Relaxed structures: CsHPtF6

In CsHPtF6, one Pt atom in 4 was replaced by Fe, Ga or Sb. All runs used one cell of 36 atoms, in which the atoms and the lattice relaxed.

CsHPtF6 (C2), relaxed in PBEsol:
{"group": "C2", "cell": {"a": 8.059, "b": 8.676, "c": 4.843, "beta": 116.38}, "sites": [["Cs", "2b", 0, 0.0051, 0.5], ["F", "4c", 0.07, 0.6432, 0.2657], ["F", "4c", 0.0736, 0.3281, 0.3008], ["F", "4c", 0.2488, 0.9843, 0.1723], ["H", "2a", 0, 0.6346, 0], ["Pt", "2b", 0, 0.4823, 0.5]]}

CsHPtF6 (C2), relaxed in r2SCAN+rVV10:
{"group": "C2", "cell": {"a": 7.852, "b": 8.321, "c": 4.769, "beta": 114.8}, "sites": [["Cs", "2b", 0, 0.9942, 0.5], ["F", "4c", 0.0773, 0.6493, 0.2642], ["F", "4c", 0.083, 0.3234, 0.3023], ["F", "4c", 0.2477, 0.4843, 0.8379], ["H", "2a", 0, 0.6426, 0], ["Pt", "2b", 0, 0.4824, 0.5]]}

CsHPtF6 (C2), relaxed in HSE06:
{"group": "C2", "cell": {"a": 8.282, "b": 8.847, "c": 4.889, "beta": 116.95}, "sites": [["Cs", "2b", 0, 0.0066, 0.5], ["F", "4c", 0.0623, 0.6399, 0.2614], ["F", "4c", 0.066, 0.3315, 0.2995], ["F", "4c", 0.2469, 0.4844, 0.8176], ["H", "2a", 0, 0.633, 0], ["Pt", "2b", 0, 0.4823, 0.5]]}

CsHPtF6 (C2), relaxed in HISS:
{"group": "C2", "cell": {"a": 8.233, "b": 8.801, "c": 4.869, "beta": 116.89}, "sites": [["Cs", "2b", 0, 0.0077, 0.5], ["F", "4c", 0.0618, 0.6394, 0.2616], ["F", "4c", 0.0666, 0.3312, 0.3004], ["F", "4c", 0.2465, 0.4842, 0.8179], ["H", "2a", 0, 0.6337, 0], ["Pt", "2b", 0, 0.4821, 0.5]]}

Fe substituting for Pt in CsHPtF6 (C2), 1 in 4, spin-polarized, relaxed in r2SCAN:
36
Lattice="0.8242 -6.4679 -5.4524 -6.9794 4.9902 -0.3498 6.043 5.1639 -5.2122" pbc="T T T"
F 2.363 2.681 -9.564
F 5.379 1.018 -9.398
F 3 0.192 -8.609
Pt 1.64 1.458 -8.247
Pt 6.454 1.802 -8.035
F 2.335 -2.71 -7.754
F 0.112 2.731 -7.83
F 4.914 3.081 -7.639
H -0.899 2.228 -7.548
H 1.166 -3.258 -7.427
H 3.93 2.636 -7.303
F -3.865 -0.201 -7.209
F -1.888 1.825 -7.177
F -1.242 5.594 -7.036
F 0.913 0.258 -6.91
F 2.899 2.292 -6.888
Cs -1.373 -1.195 -5.701
Cs 3.364 -0.674 -5.383
Cs 1.213 4.803 -5.427
F -2.877 1.317 -4.394
F 1.114 -2.143 -4.154
F -1.094 3.066 -4.183
F 1.866 1.759 -4.08
F 3.706 3.72 -4.065
F -0.287 7.171 -4.135
F -5.188 0.376 -3.507
F -2.645 6.181 -3.486
F -0.43 0.7 -3.292
Fe -1.762 1.858 -3.127
Pt 2.994 2.487 -2.746
F -3.254 3.256 -2.551
H -4.168 2.887 -2.273
F -2.464 0.919 -1.844
F -5.356 2.482 -1.826
F -0.576 2.862 -1.679
Cs -6.961 4.966 -0.386

Fe substituting for Pt in CsHPtF6 (C2), 1 in 4, spin-polarized, relaxed in PBEsol:
36
Lattice="0.835 -6.553 -5.5242 -7.0565 5.0477 -0.3425 6.0271 5.105 -5.1447" pbc="T T T"
F 2.281 2.594 -9.594
F 5.372 0.877 -9.336
F 2.963 0.108 -8.645
Pt 1.599 1.363 -8.26
Pt 6.445 1.697 -7.994
F 2.34 -2.824 -7.77
F 0.077 2.63 -7.834
H -0.948 2.141 -7.582
F 4.909 2.969 -7.608
H 1.177 -3.35 -7.485
H 3.899 2.524 -7.304
F -3.898 -0.268 -7.239
F -1.967 1.765 -7.219
F -1.29 5.547 -6.966
F 0.914 0.155 -6.907
F 2.852 2.204 -6.909
Cs -6.202 -1.474 -5.872
Cs -1.406 -1.256 -5.744
Cs 1.161 4.8 -5.363
Cs 3.347 -0.708 -5.337
F -2.925 1.296 -4.377
F 1.079 -2.192 -4.204
F -1.161 3.071 -4.186
F -0.342 7.141 -4.063
F 1.847 1.734 -4.044
F 3.655 3.714 -4.045
F -5.25 0.397 -3.53
F -2.733 6.232 -3.489
F -0.463 0.706 -3.305
Fe -1.803 1.856 -3.12
Pt 2.983 2.466 -2.718
F -3.304 3.252 -2.537
H -4.25 2.885 -2.277
F -5.433 2.518 -1.858
F -2.479 0.913 -1.825
F -0.608 2.868 -1.674

Fe substituting for Pt in CsHPtF6 (C2), 1 in 4, spin-polarized, relaxed in r2SCAN+rVV10:
36
Lattice="0.8055 -6.3211 -5.3287 -6.8646 4.8618 -0.3305 6.0226 5.1244 -5.1685" pbc="T T T"
F 2.428 2.707 -9.398
F 5.345 1.076 -9.302
F 3.023 0.218 -8.441
Pt 1.666 1.492 -8.096
Pt 6.425 1.839 -7.931
F 0.145 2.771 -7.692
F 2.308 -2.582 -7.621
F 4.899 3.129 -7.543
H -0.844 2.248 -7.387
H 1.165 -3.152 -7.27
H 3.929 2.675 -7.171
F -3.816 -0.202 -7.061
F -1.816 1.814 -6.998
F -1.194 5.514 -6.925
F 0.901 0.301 -6.775
F 2.919 2.313 -6.73
Cs -1.333 -1.168 -5.594
Cs 1.253 4.734 -5.363
Cs 3.354 -0.634 -5.314
F -2.829 1.28 -4.359
F 1.143 -2.08 -4.083
F 1.863 1.75 -4.067
F -1.024 3.005 -4.141
F -0.24 7.075 -4.119
F 3.733 3.693 -4.02
F -5.089 0.313 -3.413
F -2.538 6.027 -3.418
F -0.38 0.646 -3.236
Fe -1.712 1.805 -3.088
Pt 2.984 2.465 -2.72
F -3.182 3.209 -2.522
H -4.088 2.835 -2.217
F -2.433 0.866 -1.816
F -5.25 2.414 -1.74
F -0.546 2.797 -1.635
Cs 0.014 -0.042 -0.047

Fe substituting for Pt in CsHPtF6 (C2), 1 in 4, spin-polarized, relaxed in HSE06:
36
Lattice="0.8504 -6.6737 -5.6259 -7.1705 5.1899 -0.4049 6.0259 5.1719 -5.2243" pbc="T T T"
F 2.2 2.613 -9.773
F 5.378 0.878 -9.464
F 2.913 0.15 -8.842
Pt 1.553 1.385 -8.436
Pt 6.446 1.703 -8.136
F 0.026 2.632 -7.991
F 2.362 -2.937 -7.904
H -1.028 2.188 -7.765
F 4.894 2.951 -7.709
F -2.046 1.849 -7.45
F -3.951 -0.206 -7.421
H 3.884 2.548 -7.449
F -1.355 5.681 -7.176
F 0.904 0.178 -7.08
F 2.812 2.241 -7.107
Cs -6.295 -1.461 -6.014
Cs -1.455 -1.236 -5.853
Cs 1.105 4.901 -5.471
Cs 3.347 -0.714 -5.442
F -2.967 1.366 -4.438
F 1.037 -2.236 -4.26
F -1.234 3.132 -4.253
F 3.617 3.723 -4.103
F -0.398 7.266 -4.112
F 1.857 1.726 -4.048
F -5.366 0.505 -3.693
F -2.847 6.409 -3.598
F -0.532 0.78 -3.375
Fe -1.857 1.919 -3.193
Pt 2.989 2.489 -2.756
F -3.377 3.309 -2.593
H -4.309 2.972 -2.37
F -5.544 2.603 -2
H 0.291 3.251 -2.005
F -2.516 0.984 -1.899
F -0.646 2.949 -1.753

Fe substituting for Pt in CsHPtF6 (C2), 1 in 4, spin-polarized, relaxed in HISS:
36
Lattice="0.8467 -6.6445 -5.6013 -7.1368 5.1644 -0.3993 6.0042 5.1515 -5.2034" pbc="T T T"
F 2.202 2.604 -9.721
F 5.364 0.867 -9.428
F 2.898 0.147 -8.791
Pt 1.551 1.382 -8.395
Pt 6.424 1.688 -8.107
F 0.037 2.62 -7.953
F 2.357 -2.936 -7.874
H -1.025 2.183 -7.728
F 4.883 2.926 -7.675
F -3.928 -0.21 -7.395
F -2.036 1.838 -7.43
H 3.877 2.54 -7.412
F 2.799 2.233 -7.077
F -1.342 5.648 -7.15
F 0.897 0.186 -7.05
Cs -6.257 -1.465 -5.984
Cs -1.449 -1.208 -5.806
Cs 3.328 -0.713 -5.427
Cs 1.104 4.889 -5.439
F -2.952 1.371 -4.408
F 1.033 -2.236 -4.242
F -1.218 3.117 -4.224
F 3.604 3.7 -4.092
F -0.386 7.246 -4.097
F 1.854 1.714 -4.038
F -5.342 0.492 -3.677
F -2.833 6.374 -3.589
F -0.529 0.786 -3.349
Fe -1.848 1.92 -3.169
Pt 2.978 2.473 -2.754
F -3.349 3.292 -2.573
H -4.277 2.964 -2.354
F -5.519 2.582 -2
H 0.28 3.239 -1.992
F -2.511 0.986 -1.892
F -0.652 2.941 -1.748

Ga substituting for Pt in CsHPtF6 (C2), 1 in 4, spin-polarized, relaxed in r2SCAN:
36
Lattice="0.829 -6.5057 -5.4843 -7.3172 4.9759 -0.3453 6.2741 5.0866 -5.0855" pbc="T T T"
F 2.341 2.588 -9.492
F 5.507 0.806 -9.311
F 0.616 5.393 -8.559
F 3.026 0.129 -8.541
Pt 1.646 1.365 -8.173
F 2.841 -2.637 -7.854
Pt 6.477 1.576 -7.881
F 0.15 2.657 -7.768
H -0.873 2.171 -7.566
F 4.934 2.837 -7.516
F -1.879 1.754 -7.261
H 1.51 -3.216 -7.248
F -3.908 -0.108 -7.236
H 3.923 2.457 -7.18
F -1.54 5.286 -6.971
F 0.753 -3.532 -6.768
F 0.948 0.168 -6.832
F 2.873 2.185 -6.797
F 0.195 7.373 -6.801
Cs -1.455 -1.462 -5.87
Cs -3.906 4.007 -5.527
Cs 1.216 4.738 -5.329
F -2.993 1.152 -4.555
F 4.044 3.629 -4.161
F 0.922 -2.22 -4.001
F 2.111 1.777 -4.044
F -0.309 7.113 -4.002
F -1.325 3.247 -3.781
F -2.747 6.102 -3.514
F -0.495 0.461 -3.359
Ga -1.847 1.619 -3.272
Pt -3.991 7.476 -3.135
F -4.033 3.513 -2.522
H -4.763 2.983 -2.222
F -2.537 1.302 -1.657
Cs 0.101 0.099 -0.285

Ga substituting for Pt in CsHPtF6 (C2), 1 in 4, spin-polarized, relaxed in PBEsol:
36
Lattice="0.8518 -6.6848 -5.6353 -7.4311 5.0593 -0.2778 6.3089 5.0165 -4.9971" pbc="T T T"
F 2.276 2.396 -9.568
F 5.585 0.564 -9.235
F 3.024 -0.052 -8.646
F 0.553 5.357 -8.326
Pt 1.639 1.163 -8.234
F 2.947 -2.794 -7.811
Pt 6.496 1.448 -7.828
F 0.152 2.444 -7.8
H -0.879 1.955 -7.592
F 4.921 2.688 -7.597
H 1.633 -3.313 -7.301
F -3.945 -0.268 -7.296
F -1.885 1.542 -7.267
H 3.913 2.287 -7.262
F 0.8 -3.618 -6.902
F 0.999 -0.039 -6.873
F 2.856 2.009 -6.875
F -1.637 5.301 -6.793
F 0.036 7.442 -6.7
Cs -1.475 -1.662 -6.003
Cs -3.991 3.997 -5.365
Cs 1.187 4.71 -5.244
F -3.064 1.022 -4.585
F 0.903 -2.34 -4.105
F 2.098 1.897 -3.988
F 4.063 3.708 -4.042
F -0.341 7.05 -3.884
F -1.421 3.158 -3.837
F -2.871 6.194 -3.497
F -0.489 0.381 -3.435
Ga -1.878 1.498 -3.338
Pt -4.07 7.572 -2.997
F -4.159 3.499 -2.401
H -4.971 3.036 -2.136
F -2.509 1.207 -1.686
Cs 0.08 0.227 -0.277

Ga substituting for Pt in CsHPtF6 (C2), 1 in 4, spin-polarized, relaxed in r2SCAN+rVV10:
36
Lattice="0.8069 -6.3328 -5.3385 -7.1499 4.8514 -0.3494 6.1956 5.0604 -5.0663" pbc="T T T"
F 2.387 2.637 -9.345
F 5.421 0.908 -9.222
F 0.718 5.324 -8.512
F 3.03 0.175 -8.383
Pt 1.654 1.422 -8.043
Pt 6.429 1.643 -7.803
F 2.713 -2.513 -7.732
F 0.167 2.724 -7.663
H -0.849 2.231 -7.428
F 4.908 2.916 -7.403
H 1.416 -3.119 -7.121
F -3.849 -0.084 -7.082
F -1.839 1.804 -7.103
H 3.914 2.52 -7.051
F -1.433 5.226 -6.905
F 0.917 0.235 -6.717
F 2.874 2.218 -6.654
F 0.349 7.28 -6.734
F 0.68 -3.464 -6.624
Cs -1.411 -1.365 -5.726
Cs -3.776 3.963 -5.504
Cs 1.239 4.675 -5.301
F -2.927 1.178 -4.476
F 3.979 3.591 -4.146
F 2.055 1.72 -4.034
F -0.277 7.023 -4.033
F 0.96 -2.126 -3.933
F -1.237 3.261 -3.732
F -2.627 5.966 -3.467
F -0.455 0.482 -3.276
Ga -1.796 1.656 -3.18
Pt -3.901 7.32 -3.125
F -3.848 3.451 -2.538
H -4.56 2.911 -2.206
F -2.513 1.288 -1.585
Cs 0.095 0.044 -0.27

Sb substituting for Pt in CsHPtF6 (C2), 1 in 4, spin-polarized, relaxed in r2SCAN (doubtful):
36
Lattice="0.8376 -6.573 -5.541 -7.1496 5.0355 -0.3217 6.1653 5.1547 -5.1828" pbc="T T T"
Cs -0.1 3.715 -10.847
F 2.401 2.572 -9.629
F 3.025 0.075 -8.694
Pt 1.662 1.346 -8.319
Pt 6.502 1.816 -8.04
F 0.173 2.635 -7.884
F 2.259 -2.602 -7.657
F 4.864 3.065 -7.73
H 1.477 -3.154 -7.554
H -0.889 2.108 -7.533
H 3.954 2.61 -7.397
F -3.961 -0.189 -7.151
F -1.807 1.72 -7.143
F 0.919 0.151 -6.981
F 2.879 2.194 -6.952
F -1.36 5.621 -7.028
Cs -1.397 -1.42 -5.887
Cs 1.229 4.745 -5.453
Cs 3.356 -0.488 -5.339
F -2.887 1.067 -4.519
F -0.685 -4.122 -4.37
F -1.148 3.078 -4.394
F 1.095 -2.081 -4.142
F -0.279 7.151 -4.122
F 3.836 3.728 -3.998
F 1.825 1.912 -3.935
F -0.471 0.529 -3.515
F -5.292 0.537 -3.379
F -2.723 6.101 -3.34
Sb -1.806 1.793 -3.178
Pt -4.028 7.551 -2.971
F -3.198 3.058 -2.711
H -4.591 2.827 -2.101
F -0.685 2.655 -1.852
F -2.49 0.712 -1.79
F -5.427 2.698 -1.641

Sb substituting for Pt in CsHPtF6 (C2), 1 in 4, spin-polarized, relaxed in PBEsol:
36
Lattice="0.8573 -6.7277 -5.6715 -7.1837 5.1323 -0.2831 6.1238 5.1159 -5.1431" pbc="T T T"
Cs -0.152 3.706 -10.804
F 2.319 2.453 -9.725
F 3.002 -0.033 -8.806
Pt 1.632 1.217 -8.395
Pt 6.477 1.705 -8.072
F 0.14 2.492 -7.934
F 2.29 -2.788 -7.758
F 4.852 2.953 -7.806
H 1.472 -3.333 -7.679
H -0.909 1.975 -7.603
H 3.916 2.485 -7.479
F -3.983 -0.295 -7.224
F -1.856 1.591 -7.204
F 0.942 0.012 -7.038
F 2.851 2.089 -7.046
F -1.41 5.627 -6.998
Cs -1.412 -1.479 -5.94
Cs 1.178 4.785 -5.387
Cs 3.316 -0.478 -5.316
F -2.924 1.051 -4.496
F -0.652 -4.216 -4.443
F -1.222 3.117 -4.4
F 1.096 -2.167 -4.236
F 3.793 3.727 -3.958
F -0.333 7.144 -4.041
F 1.807 1.908 -3.933
F -0.481 0.553 -3.537
F -5.319 0.541 -3.388
F -2.797 6.165 -3.299
Sb -1.83 1.806 -3.171
Pt -4.091 7.622 -2.907
F -3.247 3.063 -2.669
H -4.609 2.831 -2.129
F -0.689 2.703 -1.856
F -2.469 0.723 -1.748
F -5.482 2.72 -1.685

Sb substituting for Pt in CsHPtF6 (C2), 1 in 4, spin-polarized, relaxed in r2SCAN+rVV10:
36
Lattice="0.8148 -6.3947 -5.3907 -7.0124 4.8929 -0.3144 6.1308 5.1223 -5.1496" pbc="T T T"
Cs -0.027 3.662 -10.719
F 2.463 2.646 -9.431
F 3.042 0.149 -8.49
Pt 1.682 1.43 -8.138
Pt 6.472 1.847 -7.93
F 0.198 2.725 -7.725
F 4.866 3.12 -7.581
F 2.212 -2.456 -7.545
H 1.443 -3.022 -7.393
H -0.849 2.182 -7.373
H 3.96 2.67 -7.224
F -3.899 -0.174 -7.018
F -1.76 1.771 -6.983
F -1.278 5.514 -6.924
F 0.898 0.245 -6.819
F 2.896 2.257 -6.762
Cs -1.352 -1.374 -5.768
Cs 1.265 4.706 -5.377
Cs 3.351 -0.484 -5.29
F -2.828 1.054 -4.49
F -0.709 -4.029 -4.289
F -1.053 3.031 -4.329
F 1.125 -2.029 -4.059
F -0.234 7.078 -4.105
F 1.818 1.868 -3.955
F 3.833 3.698 -3.998
F -0.421 0.475 -3.44
F -5.167 0.441 -3.318
F -2.59 5.95 -3.311
Sb -1.75 1.75 -3.134
Pt 3.093 2.494 -2.658
F -3.13 3.035 -2.686
H -4.465 2.761 -2.047
F -2.475 0.684 -1.759
F -0.642 2.595 -1.787
F -5.284 2.589 -1.562
